VCo3S4 (P-43m)

This crystal was built from VCo3Se4 (P-43m) by replacing Se by S.

Method
r2SCAN: meta-GGA DFT (our DFT code), gave the structure
PBEsol: plane-wave DFT (our DFT code), relaxed for itself
PET-OMat-S: machine-learned potential, relaxed for itself
HSE06: hybrid DFT (our DFT code), relaxed for itself

Computing times, on virtual CPUs of a shared AMD EPYC server
Method | k-points | One run
r2SCAN (our DFT code) | 7×7×7 | 32 s on 1 CPU
r2SCAN (VASP) | 7×7×7 | not given
PBEsol (our DFT code) | 7×7×7 | 18 s on 1 CPU
rMGGAC (VASP) | 7×7×7 | not given
rSCAN (VASP) | 7×7×7 | not given
HSE12s (VASP) | 4×4×4 | not given
HSE06 (our DFT code) | 7×7×7 | 40 s on 6 CPUs
PET-OMat-S | n/a | under 1 s on 1 CPU
PBEsol+DMFT (w2dynamics) | 10×10×10 | not given
One run is the wall time to compute the 8-atom cell from scratch, at fixed geometry with those k-points, plus any analysis of its bands, orbitals and charges, which differs between methods. DMFT's k-points and times are for primitive cells, which can have fewer atoms, and one run covers its bands and all the iterations of its loop.

The properties listed below are for a state with no moment on Co. The formation energy's elemental references include the S8 molecule.

Structure
The crystal is cubic (P-43m). Its primitive cell in POSCAR format:
VCo3S4
1.0
5.0991 0 0
0 5.0991 0
0 0 5.0991
V Co S
1 3 4
Direct
0.5 0.5 0.5
0 0.5 0.5
0.5 0 0.5
0.5 0.5 0
0.2512 0.2512 0.2512
0.2512 0.7488 0.7488
0.7488 0.7488 0.2512
0.7488 0.2512 0.7488

Stability
At 0 K, r2SCAN finds no imaginary vibration at the zone centre, though HSE06 finds it unstable against strain.

Properties
Property | r2SCAN | PBEsol | PET-OMat-S | HSE06
Formation energy (eV/atom) | −0.549 | −0.610 | −0.537 | −0.299
Volume per atom (Å³) | 16.57 | 16.06 | 17.73 | 16.59
Bulk modulus (GPa) | n/a | 70 | 46 | n/a
Shear modulus (GPa) | n/a | 23 | 15 | n/a
Debye temperature from elasticity (K) | n/a | 297 | 243 | n/a
Highest TO phonon at Γ (cm⁻¹) | 472 | 474 | 451 | 483

It has no band gap in r2SCAN. Dynamical mean-field theory (PBEsol+DMFT in w2dynamics; U = 7.3 eV and J = 0.88 eV on Co d; U = 4.9 eV and J = 0.64 eV on V d; a static U of 3 eV on S p) describes the paramagnet at 600 K. Such results depend on U and J, and some true Mott insulators stay metals. The paramagnet is a Fermi liquid. It has a mass enhancement of 1.7 and no large unscreened d moment.